Relaxed structures from a DFT study of interstitial Mo in HfS2 (P-3m1)

They can include metastable forms and reference structures, such as a clean host or a free molecule. Learned potentials proposed many of the starting structures, and made any amorphous part.

A periodic cell (Hf18MoS36, charge +4, atomic moments summing to 1.8 μB), relaxed in r2SCAN+rVV10:
55
Lattice="10.8913 0 0 5.4457 9.4321 0 0 0 11.7602" pbc="T T T"
Hf 3.69 0.05 0.015
Hf 7.21 0.045 0.012
Hf 1.872 3.195 0.022
Hf 9.015 3.19 0.022
Hf 3.627 6.247 0.024
Hf 7.257 6.243 0.023
Hf 10.889 6.305 0.041
Hf 5.444 3.16 0.162
S 7.154 8.459 1.449
S 10.885 1.994 1.459
S 3.598 2.091 1.516
S 7.292 2.088 1.512
S 5.444 5.297 1.515
S 9.062 5.25 1.473
S 12.712 5.254 1.477
S 10.893 8.411 1.471
S 14.62 8.462 1.454
Mo 10.893 0.021 2.933
S 12.743 7.381 4.349
S 1.721 1.011 4.412
S 9.187 1.014 4.416
S 5.449 1.061 4.396
S 3.627 4.218 4.39
S 7.28 4.22 4.393
S 10.898 4.176 4.35
S 9.047 7.385 4.355
S 5.456 7.48 4.407
Hf 10.898 6.313 5.703
Hf 5.452 3.167 5.826
Hf 9.086 3.228 5.843
Hf 12.712 3.224 5.843
Hf 7.324 6.281 5.844
Hf 14.469 6.278 5.843
Hf 9.132 9.428 5.855
Hf 12.652 9.422 5.85
Hf 10.894 0.028 6.198
S 3.606 2.107 7.232
S 7.297 2.099 7.228
S 5.447 5.302 7.221
S 9.124 5.285 7.248
S 12.672 5.287 7.244
S 10.903 2.196 7.34
S 7.33 8.37 7.338
S 10.899 8.36 7.253
S 14.465 8.368 7.332
S 1.877 1.105 10.295
S 9.011 1.102 10.287
S 5.439 7.276 10.288
S 5.442 1.112 10.373
S 3.67 4.185 10.382
S 7.218 4.187 10.377
S 10.892 4.17 10.406
S 9.044 7.373 10.398
S 12.734 7.366 10.395
Hf 10.892 0.013 11.427

A periodic cell (Hf18MoS36, charge +2, atomic moments summing to 1.8 μB), relaxed in r2SCAN+rVV10:
55
Lattice="10.8913 0 0 5.4457 9.4321 0 0 0 11.7602" pbc="T T T"
Hf 3.646 0.023 0.002
Hf 7.235 0.014 0.003
Hf 9.03 3.139 0.001
Hf 3.634 6.253 0.01
Hf 7.238 6.251 0.004
Hf 5.433 3.135 0.111
Hf 10.889 6.278 0.059
S 9.044 5.218 1.449
S 3.605 2.078 1.488
S 7.273 2.073 1.485
S 10.89 2.06 1.483
S 12.717 5.218 1.455
S 5.438 5.255 1.487
S 7.234 8.399 1.486
S 10.881 8.393 1.452
S 14.535 8.389 1.488
Mo 16.324 9.422 2.932
S 1.777 1.024 4.377
S 5.43 1.019 4.413
S 9.08 1.015 4.382
S 3.6 4.197 4.414
S 7.266 4.2 4.416
S 10.872 4.159 4.38
S 9.039 7.341 4.379
S 12.705 7.339 4.378
S 5.42 7.352 4.38
Hf 5.428 3.133 5.807
Hf 10.877 6.281 5.755
Hf 9.068 3.165 5.863
Hf 12.68 3.161 5.856
Hf 7.281 6.279 5.865
Hf 14.463 6.278 5.867
Hf 9.076 9.397 5.862
Hf 12.665 9.392 5.866
Hf 16.315 9.417 5.964
S 3.598 2.079 7.244
S 7.262 2.07 7.245
S 5.424 5.256 7.238
S 10.876 2.103 7.306
S 9.085 5.245 7.266
S 12.658 5.243 7.264
S 10.871 8.342 7.265
S 7.261 8.369 7.316
S 14.491 8.368 7.32
S 1.82 1.048 10.307
S 9.053 1.045 10.315
S 5.433 7.309 10.314
S 5.44 1.073 10.363
S 3.654 4.173 10.362
S 7.226 4.172 10.361
S 10.887 4.159 10.386
S 9.051 7.342 10.386
S 12.717 7.333 10.381
Hf 5.445 9.424 11.662
Hf 1.848 3.139 11.758

A periodic cell (Hf18MoS36), relaxed in r2SCAN+rVV10:
55
Lattice="10.8913 0 0 5.4457 9.4321 0 0 0 11.7602" pbc="T T T"
Hf 9.068 3.138 0.049
Hf 0.017 0.015 0.085
Hf 3.637 0.022 0.056
Hf 7.265 0.026 0.053
Hf 1.839 3.134 0.054
Hf 5.45 3.147 0.099
Hf 3.653 6.274 0.056
Hf 7.254 6.278 0.051
Hf 10.907 6.297 0.076
S 3.625 2.09 1.51
S 7.276 2.089 1.511
S 9.075 5.234 1.475
S 12.715 5.236 1.485
S 5.451 5.252 1.514
S 10.897 8.39 1.486
S 10.889 2.13 1.573
S 7.284 8.365 1.569
S 14.513 8.37 1.568
Mo 0.003 0.003 2.939
S 1.835 1.068 4.304
S 9.057 1.071 4.309
S 5.453 7.309 4.307
S 5.437 1.051 4.383
S 3.627 4.192 4.383
S 7.266 4.201 4.398
S 10.89 4.186 4.36
S 9.066 7.346 4.36
S 12.715 7.346 4.367
Hf 5.434 3.141 5.796
Hf 9.086 3.16 5.823
Hf 12.688 3.163 5.815
Hf 7.278 6.296 5.825
Hf 10.883 6.286 5.777
Hf 14.503 6.288 5.818
Hf 9.078 9.406 5.818
Hf 12.692 9.42 5.817
Hf 16.333 9.429 5.79
S 3.605 2.084 7.226
S 7.277 2.092 7.228
S 10.895 2.092 7.237
S 12.688 5.247 7.243
S 5.447 5.262 7.229
S 9.093 5.251 7.248
S 7.255 8.393 7.243
S 10.888 8.372 7.242
S 14.52 8.387 7.227
S 1.821 1.048 10.388
S 9.09 1.04 10.392
S 5.45 1.062 10.394
S 3.648 4.186 10.391
S 7.246 4.183 10.392
S 10.902 4.172 10.407
S 12.735 7.349 10.405
S 5.447 7.353 10.4
S 9.064 7.351 10.408

A periodic cell (Hf18MoS36, charge +6), relaxed in r2SCAN+rVV10:
55
Lattice="10.8913 0 0 5.4457 9.4321 0 0 0 11.7602" pbc="T T T"
Hf 3.704 0.035 0.03
Hf 7.195 0.031 0.022
Hf 1.889 3.194 0.01
Hf 9.005 3.19 0.022
Hf 3.627 6.219 0.037
Hf 7.266 6.222 0.04
Hf 10.891 6.288 0.032
Hf 5.446 3.145 0.23
S 10.898 1.969 1.545
S 3.575 2.07 1.542
S 7.315 2.063 1.536
S 9.071 5.234 1.483
S 12.711 5.232 1.478
S 5.442 5.301 1.542
S 7.139 8.45 1.521
S 10.896 8.393 1.48
S 14.626 8.445 1.532
Mo 10.859 0.03 2.937
S 1.724 0.973 4.344
S 9.191 0.993 4.336
S 10.888 4.134 4.335
S 9.031 7.37 4.333
S 12.759 7.377 4.335
S 5.457 7.474 4.338
S 5.456 1.042 4.399
S 3.633 4.196 4.387
S 7.276 4.194 4.391
Hf 10.893 6.292 5.647
Hf 5.453 3.149 5.841
Hf 12.716 3.216 5.827
Hf 14.458 6.243 5.842
Hf 7.326 6.252 5.837
Hf 9.139 9.406 5.845
Hf 9.074 3.231 5.858
Hf 12.622 9.393 5.871
Hf 5.456 9.422 6.173
S 3.589 2.077 7.221
S 7.307 2.074 7.233
S 5.448 5.298 7.218
S 9.132 5.279 7.237
S 12.654 5.272 7.225
S 10.891 8.316 7.246
S 10.9 2.157 7.3
S 7.322 8.351 7.316
S 14.477 8.352 7.308
S 1.871 1.082 10.315
S 9.03 1.077 10.334
S 5.443 7.27 10.321
S 5.442 1.115 10.399
S 10.891 4.14 10.41
S 3.695 4.161 10.399
S 7.205 4.167 10.402
S 9.033 7.364 10.411
S 12.752 7.359 10.409
Hf 5.465 9.426 11.457

A periodic cell (Hf18MoS36, charge +1, atomic moments summing to 1.1 μB), relaxed in r2SCAN+rVV10:
55
Lattice="10.8913 0 0 5.4457 9.4321 0 0 0 11.7602" pbc="T T T"
Hf 3.636 0.019 0.021
Hf 7.24 0.011 0.017
Hf 1.831 3.13 0.014
Hf 9.042 3.138 0.027
Hf 7.247 6.246 0.021
Hf 3.636 6.256 0.022
Hf 5.427 3.13 0.103
Hf 10.894 6.282 0.06
S 3.608 2.077 1.494
S 7.275 2.068 1.492
S 10.91 2.072 1.517
S 9.055 5.22 1.469
S 12.711 5.218 1.462
S 5.441 5.253 1.494
S 7.248 8.4 1.507
S 10.884 8.386 1.462
S 14.526 8.38 1.502
Mo 16.325 9.423 2.933
S 5.401 7.341 4.349
S 1.786 1.033 4.364
S 5.427 1.026 4.405
S 9.066 1.014 4.36
S 3.603 4.198 4.406
S 7.257 4.197 4.397
S 10.871 4.16 4.372
S 9.036 7.346 4.372
S 12.702 7.338 4.371
Hf 5.42 3.131 5.806
Hf 9.064 3.169 5.845
Hf 12.676 3.157 5.843
Hf 7.27 6.279 5.839
Hf 10.883 6.285 5.762
Hf 9.071 9.4 5.849
Hf 12.677 9.395 5.847
Hf 14.479 6.288 5.852
Hf 16.312 9.404 5.917
S 3.594 2.079 7.244
S 7.257 2.072 7.233
S 5.423 5.248 7.235
S 10.868 2.092 7.279
S 9.068 5.242 7.258
S 12.662 5.242 7.256
S 10.871 8.344 7.257
S 7.255 8.367 7.292
S 14.486 8.372 7.305
S 1.828 1.044 10.322
S 9.057 1.047 10.338
S 5.442 7.321 10.346
S 5.441 1.07 10.369
S 3.649 4.173 10.369
S 7.243 4.173 10.368
S 10.889 4.168 10.39
S 9.056 7.341 10.394
S 12.719 7.333 10.381
Hf 10.894 0.008 11.71

A periodic cell (Hf18MoS36, charge +3, atomic moments summing to 2.5 μB), relaxed in r2SCAN+rVV10:
55
Lattice="10.8913 0 0 5.4457 9.4321 0 0 0 11.7602" pbc="T T T"
Hf 3.681 0.046 0.008
Hf 7.225 0.046 0.01
Hf 1.866 3.19 0.011
Hf 9.029 3.186 0.015
Hf 3.638 6.261 0.021
Hf 7.258 6.254 0.018
Hf 5.448 3.164 0.138
Hf 10.894 6.306 0.058
S 10.895 2.031 1.449
S 7.19 8.447 1.447
S 3.605 2.097 1.499
S 7.294 2.095 1.502
S 5.449 5.292 1.507
S 9.062 5.25 1.469
S 12.721 5.253 1.472
S 10.895 8.417 1.469
S 14.594 8.445 1.454
Mo 10.893 0.02 2.932
S 1.746 1.027 4.411
S 9.151 1.025 4.418
S 5.447 1.056 4.397
S 3.619 4.22 4.394
S 7.279 4.221 4.397
S 10.892 4.181 4.359
S 5.446 7.441 4.416
S 9.047 7.378 4.366
S 12.737 7.376 4.367
Hf 10.894 6.308 5.728
Hf 5.446 3.167 5.809
Hf 9.084 3.217 5.848
Hf 12.702 3.212 5.845
Hf 7.311 6.285 5.851
Hf 14.475 6.282 5.856
Hf 9.116 9.428 5.856
Hf 12.66 9.427 5.858
Hf 10.882 0.015 6.138
S 3.609 2.11 7.232
S 7.283 2.107 7.233
S 5.445 5.286 7.231
S 10.897 2.179 7.334
S 9.114 5.28 7.259
S 12.67 5.28 7.254
S 7.318 8.376 7.335
S 10.893 8.361 7.258
S 14.467 8.371 7.34
S 1.874 1.102 10.287
S 9.023 1.097 10.29
S 5.445 7.292 10.293
S 5.449 1.111 10.368
S 3.672 4.192 10.372
S 7.228 4.192 10.367
S 10.895 4.187 10.396
S 9.058 7.365 10.393
S 12.731 7.363 10.396
Hf 10.904 0.024 11.488

A periodic cell (Hf18MoS36, charge +5, atomic moments summing to 0.9 μB), relaxed in r2SCAN+rVV10:
55
Lattice="10.8913 0 0 5.4457 9.4321 0 0 0 11.7602" pbc="T T T"
Hf 7.204 0.045 0.018
Hf 3.698 0.052 0.022
Hf 1.888 3.202 0.011
Hf 9.004 3.196 0.012
Hf 3.63 6.244 0.036
Hf 7.262 6.239 0.034
Hf 10.888 6.301 0.036
Hf 5.446 3.161 0.193
S 10.889 1.964 1.512
S 3.587 2.094 1.528
S 7.307 2.089 1.522
S 9.067 5.24 1.476
S 12.712 5.245 1.475
S 5.444 5.303 1.53
S 10.895 8.407 1.475
S 7.163 8.456 1.477
S 14.616 8.462 1.486
Mo 10.893 0.02 2.933
S 10.898 4.17 4.336
S 9.034 7.383 4.345
S 12.755 7.378 4.338
S 1.724 1.01 4.38
S 9.178 1.017 4.388
S 5.446 1.066 4.391
S 3.628 4.227 4.391
S 7.273 4.231 4.39
S 5.452 7.509 4.354
Hf 10.896 6.312 5.673
Hf 5.452 3.171 5.83
Hf 9.08 3.233 5.832
Hf 12.711 3.228 5.831
Hf 9.137 9.429 5.848
Hf 12.643 9.42 5.844
Hf 7.336 6.276 5.854
Hf 14.453 6.27 5.854
Hf 10.887 0.049 6.183
S 3.597 2.104 7.223
S 7.301 2.097 7.221
S 5.447 5.315 7.218
S 9.129 5.29 7.243
S 12.66 5.292 7.24
S 10.896 8.353 7.239
S 10.898 2.204 7.331
S 7.315 8.382 7.313
S 14.473 8.377 7.315
S 1.868 1.096 10.312
S 9.027 1.09 10.312
S 5.443 7.268 10.295
S 5.445 1.12 10.388
S 3.682 4.18 10.386
S 7.213 4.184 10.383
S 10.894 4.157 10.409
S 9.04 7.375 10.405
S 12.743 7.369 10.404
Hf 5.453 9.423 11.443

A periodic cell (Hf18MoS36, charge +6), relaxed in r2SCAN+rVV10:
55
Lattice="10.8913 0 0 5.4457 9.4321 0 0 0 11.7602" pbc="T T T"
Hf 0.105 0.028 0.059
Hf 7.228 0.018 0.052
Hf 1.837 3.073 0.074
Hf 9.1 3.123 0.053
Hf 10.878 6.293 0.067
Hf 9.108 9.419 0.229
S 3.688 2.148 1.538
S 7.262 2.085 1.481
S 10.923 2.078 1.508
S 9.079 5.239 1.484
S 12.846 5.318 1.513
S 14.517 8.213 1.531
S 7.254 8.315 1.544
S 5.379 5.25 1.579
S 10.962 8.347 1.556
Mo 3.849 6.238 2.943
S 10.944 4.213 4.335
S 3.601 4.347 4.349
S 5.344 7.32 4.329
S 9.107 1 4.351
S 1.801 1.065 4.417
S 5.45 1.075 4.395
S 7.222 4.244 4.366
S 9.049 7.338 4.404
S 12.832 7.272 4.394
Hf 9.085 3.151 5.666
Hf 3.632 0.017 5.849
Hf 7.26 0.057 5.811
Hf 10.847 6.277 5.81
Hf 10.894 0.101 5.897
Hf 5.534 3.103 5.868
Hf 12.633 3.112 5.874
Hf 7.362 6.252 5.909
Hf 14.441 6.306 6.197
S 7.313 2.12 7.239
S 3.633 2.168 7.229
S 10.936 8.365 7.217
S 10.834 2.154 7.272
S 5.477 5.236 7.285
S 9.106 5.189 7.255
S 7.226 8.375 7.25
S 14.525 8.465 7.331
S 12.629 5.212 7.355
S 3.652 4.119 10.335
S 12.65 7.365 10.294
S 1.889 1.01 10.427
S 5.421 0.973 10.382
S 9.114 0.969 10.441
S 7.257 4.199 10.399
S 10.962 4.198 10.434
S 5.508 7.344 10.364
S 9.129 7.392 10.387
Hf 14.475 6.292 11.456
Hf 5.477 3.019 11.732
Hf 7.403 6.33 11.729

A periodic cell (Hf36MoS72, charge +1, atomic moments summing to 1.2 μB), relaxed in r2SCAN+rVV10:
109
Lattice="10.8913 -6.2881 -5.8801 0 12.5762 -5.8801 10.8913 6.2881 5.8801" pbc="T T T"
Mo 10.891 6.287 -8.82
S 10.893 4.213 -7.378
S 14.525 4.193 -7.352
S 9.092 7.323 -7.381
S 12.691 7.323 -7.381
S 10.893 10.479 -7.351
S 10.89 -2.138 -7.265
S 9.071 1.04 -7.319
S 12.712 1.04 -7.32
S 7.259 4.192 -7.35
S 5.435 7.338 -7.319
S 16.348 7.338 -7.319
S 3.594 10.504 -7.262
S 7.256 10.49 -7.32
S 14.528 10.491 -7.319
S 18.189 10.505 -7.263
Hf 10.892 -0.001 -5.881
Hf 9.027 3.128 -5.889
Hf 12.759 3.127 -5.889
Hf 7.225 6.252 -5.891
Hf 14.559 6.25 -5.891
Hf 5.446 9.431 -5.88
Hf 16.337 9.431 -5.88
Hf 9.087 9.483 -5.889
Hf 12.697 9.482 -5.888
Hf 10.892 6.287 -5.818
S 7.25 2.106 -4.461
S 10.893 2.135 -4.497
S 14.535 2.106 -4.46
S 5.453 5.218 -4.461
S 9.066 5.228 -4.454
S 12.717 5.228 -4.454
S 16.33 5.218 -4.461
S 7.298 8.358 -4.497
S 10.892 8.394 -4.455
S 14.486 8.357 -4.498
S 9.095 11.527 -4.462
S 12.688 11.527 -4.462
S 10.891 -4.215 -4.382
S 9.072 -1.041 -4.442
S 12.712 -1.041 -4.442
S 3.636 8.371 -4.441
S 18.147 8.37 -4.441
S 1.8 11.539 -4.378
S 5.457 11.524 -4.441
S 16.326 11.523 -4.441
S 19.983 11.539 -4.378
S 9.064 1.061 -1.453
S 12.718 1.06 -1.453
S 5.45 7.32 -1.453
S 16.332 7.32 -1.452
S 7.276 10.485 -1.453
S 14.506 10.484 -1.452
S 1.826 1.057 -1.425
S 5.438 1.067 -1.419
S 16.344 1.067 -1.42
S 19.958 1.057 -1.426
S 3.642 4.179 -1.42
S 7.254 4.189 -1.431
S 10.893 4.196 -1.441
S 14.53 4.189 -1.43
S 18.14 4.179 -1.421
S 9.079 7.337 -1.441
S 12.706 7.336 -1.44
S 10.891 10.49 -1.429
S 9.095 13.623 -1.418
S 12.688 13.623 -1.418
S 10.891 16.755 -1.424
Hf 3.667 0.034 0.012
Hf 7.264 0.009 0
Hf 10.892 0.032 -0.043
Hf 14.519 0.009 0
Hf 18.116 0.036 0.012
Hf 1.865 3.159 0.009
Hf 5.473 3.158 0.04
Hf 9.083 3.153 -0.003
Hf 12.702 3.152 -0.002
Hf 16.31 3.157 0.04
Hf 19.915 3.158 0.009
Hf 3.641 6.287 -0.001
Hf 7.274 6.288 -0.002
Hf 10.892 6.287 -0.002
Hf 14.509 6.286 -0.001
Hf 18.142 6.286 -0.001
Hf 5.473 9.416 -0.042
Hf 9.082 9.422 0
Hf 12.7 9.421 0.001
Hf 16.31 9.415 -0.041
Hf 10.891 12.541 0.043
Hf 7.264 12.565 0
Hf 14.519 12.564 0
Hf 9.086 15.667 0.009
Hf 12.696 15.667 0.009
S 10.892 2.084 1.427
S 9.078 5.238 1.437
S 12.704 5.237 1.438
S 5.452 5.254 1.449
S 7.254 8.385 1.428
S 10.891 8.378 1.438
S 14.528 8.384 1.428
S 3.633 2.094 1.47
S 7.278 2.09 1.45
S 14.506 2.089 1.451
S 18.149 2.094 1.471
S 16.332 5.253 1.45
S 9.064 11.512 1.452
S 12.719 11.512 1.452
S 10.891 14.67 1.471
Hf 10.891 6.287 5.82

A periodic cell (Hf36MoS72, charge +5, atomic moments summing to 1.1 μB), relaxed in r2SCAN+rVV10:
109
Lattice="10.8913 -6.2881 -5.8801 0 12.5762 -5.8801 10.8913 6.2881 5.8801" pbc="T T T"
Mo 10.892 6.288 -8.819
S 7.269 4.196 -7.353
S 10.897 -2.146 -7.257
S 9.078 1.044 -7.327
S 12.713 1.041 -7.319
S 14.516 4.19 -7.345
S 10.892 4.306 -7.328
S 5.444 7.337 -7.324
S 9.173 7.28 -7.333
S 12.611 7.278 -7.33
S 16.341 7.333 -7.319
S 3.591 10.511 -7.259
S 7.262 10.485 -7.317
S 10.888 10.475 -7.338
S 14.52 10.482 -7.319
S 18.197 10.509 -7.256
Hf 10.892 0 -5.88
Hf 9.002 3.096 -5.889
Hf 12.778 3.095 -5.884
Hf 7.186 6.245 -5.886
Hf 14.596 6.242 -5.882
Hf 5.446 9.432 -5.88
Hf 16.338 9.432 -5.88
Hf 9.072 9.513 -5.879
Hf 12.707 9.515 -5.881
Hf 10.888 6.289 -5.568
S 7.243 2.107 -4.462
S 10.886 2.146 -4.503
S 14.536 2.105 -4.452
S 5.445 5.219 -4.462
S 16.339 5.224 -4.452
S 7.301 8.354 -4.5
S 14.478 8.356 -4.504
S 9.093 11.536 -4.452
S 12.691 11.538 -4.455
S 10.892 -4.306 -4.43
S 9.071 -1.041 -4.44
S 12.706 -1.044 -4.433
S 9.02 5.205 -4.415
S 12.757 5.207 -4.413
S 3.631 8.379 -4.443
S 10.89 8.443 -4.406
S 18.155 8.382 -4.441
S 5.448 11.527 -4.436
S 16.334 11.53 -4.441
S 1.719 11.585 -4.425
S 20.064 11.587 -4.428
S 1.871 1.083 -1.463
S 12.716 1.06 -1.454
S 19.919 1.081 -1.465
S 16.331 7.318 -1.464
S 7.275 10.483 -1.452
S 14.503 10.485 -1.464
S 10.894 16.71 -1.473
S 5.446 1.068 -1.418
S 9.061 1.062 -1.449
S 16.336 1.065 -1.427
S 3.649 4.181 -1.418
S 7.249 4.184 -1.416
S 10.891 4.192 -1.439
S 14.531 4.183 -1.433
S 18.139 4.183 -1.427
S 5.451 7.317 -1.446
S 9.077 7.335 -1.438
S 12.7 7.334 -1.446
S 10.888 10.491 -1.431
S 9.093 13.615 -1.424
S 12.691 13.616 -1.427
Hf 16.304 9.411 -0.064
Hf 3.705 0.043 0.007
Hf 7.271 0.024 0.006
Hf 10.89 0.045 -0.046
Hf 14.51 0.025 -0.001
Hf 18.079 0.046 0.004
Hf 1.89 3.192 0.01
Hf 9.086 3.161 0.007
Hf 12.7 3.16 0
Hf 16.303 3.165 0.045
Hf 19.897 3.192 0.005
Hf 3.657 6.285 0.007
Hf 7.282 6.288 0.007
Hf 10.892 6.288 0
Hf 14.502 6.288 -0.007
Hf 18.126 6.291 -0.006
Hf 5.48 9.411 -0.044
Hf 9.084 9.416 0
Hf 12.697 9.415 -0.007
Hf 10.894 12.531 0.047
Hf 7.274 12.551 0.002
Hf 14.512 12.553 -0.005
Hf 9.076 15.639 0.003
Hf 12.712 15.639 0.001
Hf 5.479 3.164 0.064
S 10.896 2.086 1.431
S 9.083 5.242 1.446
S 12.706 5.242 1.438
S 16.332 5.259 1.447
S 7.253 8.394 1.432
S 10.893 8.384 1.439
S 14.534 8.392 1.416
S 12.723 11.514 1.45
S 3.623 2.093 1.473
S 7.28 2.091 1.463
S 14.508 2.093 1.453
S 18.158 2.098 1.466
S 5.453 5.257 1.464
S 9.068 11.516 1.455
S 10.895 14.678 1.459
Hf 10.895 6.287 5.57

A periodic cell (Hf36MoS72, charge +4, atomic moments summing to 1.8 μB), relaxed in r2SCAN+rVV10:
109
Lattice="10.8913 -6.2881 -5.8801 0 12.5762 -5.8801 10.8913 6.2881 5.8801" pbc="T T T"
Mo 10.891 6.288 -8.82
S 7.27 4.198 -7.356
S 10.897 -2.145 -7.257
S 9.074 1.044 -7.321
S 12.713 1.042 -7.316
S 14.516 4.193 -7.339
S 10.892 4.303 -7.332
S 5.44 7.337 -7.321
S 9.173 7.28 -7.332
S 12.61 7.28 -7.333
S 16.34 7.336 -7.319
S 3.59 10.51 -7.257
S 7.26 10.489 -7.315
S 10.889 10.474 -7.341
S 14.522 10.483 -7.318
S 18.196 10.505 -7.257
Hf 10.891 0 -5.881
Hf 8.998 3.099 -5.887
Hf 12.779 3.097 -5.881
Hf 7.183 6.244 -5.886
Hf 14.598 6.247 -5.882
Hf 5.446 9.433 -5.881
Hf 16.337 9.432 -5.88
Hf 9.072 9.518 -5.881
Hf 12.709 9.519 -5.883
Hf 10.891 6.287 -5.573
S 7.241 2.103 -4.461
S 10.885 2.145 -4.504
S 14.54 2.104 -4.453
S 5.442 5.219 -4.462
S 16.341 5.222 -4.454
S 7.3 8.355 -4.504
S 14.479 8.36 -4.503
S 9.092 11.539 -4.454
S 12.693 11.54 -4.455
S 10.891 -4.303 -4.428
S 9.07 -1.042 -4.446
S 12.709 -1.043 -4.439
S 9.023 5.21 -4.414
S 12.757 5.21 -4.412
S 3.633 8.375 -4.445
S 10.89 8.442 -4.413
S 18.151 8.382 -4.442
S 5.451 11.528 -4.439
S 16.335 11.529 -4.442
S 1.718 11.585 -4.427
S 20.064 11.584 -4.426
S 1.868 1.078 -1.466
S 12.717 1.059 -1.452
S 19.917 1.078 -1.469
S 12.698 7.331 -1.451
S 16.328 7.321 -1.463
S 7.277 10.484 -1.453
S 14.505 10.48 -1.462
S 10.892 16.71 -1.467
S 5.449 1.069 -1.42
S 9.066 1.067 -1.446
S 16.335 1.066 -1.426
S 3.65 4.185 -1.421
S 7.245 4.184 -1.417
S 10.891 4.194 -1.439
S 14.53 4.186 -1.431
S 18.135 4.184 -1.428
S 5.457 7.318 -1.447
S 9.077 7.335 -1.439
S 10.89 10.491 -1.429
S 9.089 13.614 -1.427
S 12.69 13.613 -1.427
Hf 16.306 9.413 -0.063
Hf 3.708 0.044 0.006
Hf 7.274 0.028 0.005
Hf 10.892 0.044 -0.045
Hf 14.51 0.024 0
Hf 18.077 0.042 0.002
Hf 1.893 3.19 0.007
Hf 9.085 3.167 0.007
Hf 12.698 3.161 0
Hf 16.298 3.166 0.044
Hf 19.895 3.191 0.001
Hf 3.662 6.286 0.005
Hf 7.285 6.285 0.007
Hf 10.891 6.288 -0.001
Hf 14.498 6.291 -0.008
Hf 18.121 6.29 -0.006
Hf 5.485 9.41 -0.045
Hf 9.085 9.416 0
Hf 12.698 9.409 -0.008
Hf 10.889 12.534 0.045
Hf 14.508 12.549 -0.006
Hf 7.274 12.553 0
Hf 9.074 15.633 0.003
Hf 12.712 15.635 0.001
Hf 5.476 3.163 0.062
S 10.893 2.087 1.429
S 9.085 5.246 1.449
S 12.705 5.242 1.438
S 16.326 5.258 1.446
S 7.253 8.39 1.43
S 10.893 8.383 1.438
S 14.537 8.392 1.416
S 12.716 11.51 1.445
S 3.622 2.09 1.475
S 7.277 2.097 1.461
S 14.506 2.093 1.453
S 18.158 2.096 1.46
S 5.454 5.255 1.461
S 9.065 11.517 1.452
S 10.894 14.679 1.461
Hf 10.892 6.29 5.574

A periodic cell (Hf36MoS72, charge +2, atomic moments summing to 1.8 μB), relaxed in r2SCAN+rVV10:
109
Lattice="10.8913 -6.2881 -5.8801 0 12.5762 -5.8801 10.8913 6.2881 5.8801" pbc="T T T"
Mo 10.892 6.288 -8.82
S 10.892 4.215 -7.378
S 9.097 7.324 -7.378
S 12.687 7.324 -7.378
S 10.892 -2.139 -7.264
S 9.072 1.039 -7.317
S 12.711 1.039 -7.318
S 7.263 4.192 -7.349
S 14.521 4.193 -7.349
S 5.436 7.335 -7.317
S 16.347 7.336 -7.317
S 3.594 10.501 -7.263
S 7.256 10.487 -7.317
S 10.892 10.478 -7.348
S 14.527 10.488 -7.317
S 18.19 10.501 -7.263
Hf 10.892 0 -5.881
Hf 9.027 3.128 -5.888
Hf 12.756 3.128 -5.888
Hf 7.224 6.253 -5.888
Hf 14.56 6.253 -5.888
Hf 5.446 9.432 -5.88
Hf 16.338 9.432 -5.88
Hf 9.088 9.483 -5.887
Hf 12.696 9.482 -5.888
Hf 10.892 6.287 -5.811
S 7.25 2.11 -4.463
S 10.892 2.137 -4.497
S 14.534 2.11 -4.463
S 5.453 5.223 -4.463
S 9.064 5.232 -4.451
S 12.72 5.232 -4.452
S 16.331 5.223 -4.463
S 7.298 8.362 -4.497
S 10.892 8.398 -4.452
S 14.486 8.363 -4.497
S 9.095 11.531 -4.463
S 12.689 11.53 -4.463
S 10.892 -4.215 -4.381
S 9.072 -1.04 -4.443
S 12.712 -1.04 -4.443
S 3.636 8.376 -4.443
S 18.148 8.376 -4.443
S 1.795 11.539 -4.382
S 5.456 11.528 -4.443
S 16.328 11.528 -4.443
S 19.988 11.539 -4.381
S 1.828 1.055 -1.428
S 5.439 1.065 -1.417
S 9.065 1.059 -1.449
S 12.719 1.059 -1.449
S 16.345 1.065 -1.417
S 19.955 1.055 -1.428
S 3.642 4.177 -1.417
S 7.253 4.186 -1.426
S 10.892 4.195 -1.439
S 14.531 4.186 -1.425
S 18.141 4.177 -1.417
S 5.451 7.32 -1.45
S 9.079 7.334 -1.438
S 12.704 7.334 -1.438
S 16.333 7.319 -1.449
S 7.278 10.484 -1.45
S 10.892 10.49 -1.425
S 14.506 10.484 -1.449
S 9.095 13.621 -1.417
S 12.688 13.621 -1.417
S 10.892 16.754 -1.427
Hf 3.669 0.035 0.009
Hf 7.266 0.008 0
Hf 10.892 0.031 -0.043
Hf 14.517 0.008 0
Hf 18.116 0.034 0.009
Hf 1.865 3.159 0.008
Hf 5.473 3.159 0.044
Hf 9.084 3.156 0
Hf 12.7 3.156 0
Hf 16.311 3.159 0.044
Hf 19.919 3.159 0.008
Hf 3.641 6.288 0
Hf 7.275 6.287 0
Hf 10.892 6.288 0
Hf 14.508 6.287 0
Hf 18.143 6.287 0
Hf 5.473 9.416 -0.044
Hf 9.084 9.42 0
Hf 12.7 9.42 0.001
Hf 16.31 9.416 -0.043
Hf 10.892 12.545 0.044
Hf 7.266 12.567 0
Hf 14.517 12.567 0.001
Hf 9.088 15.67 0.008
Hf 12.696 15.669 0.008
S 7.278 2.091 1.45
S 10.892 2.086 1.426
S 14.506 2.091 1.45
S 9.08 5.241 1.438
S 12.704 5.241 1.439
S 5.45 5.256 1.449
S 7.253 8.389 1.425
S 10.892 8.38 1.439
S 14.531 8.389 1.426
S 9.065 11.516 1.45
S 12.718 11.516 1.45
S 3.629 2.095 1.469
S 18.155 2.095 1.469
S 16.333 5.256 1.45
S 10.892 14.674 1.469
Hf 10.891 6.289 5.812
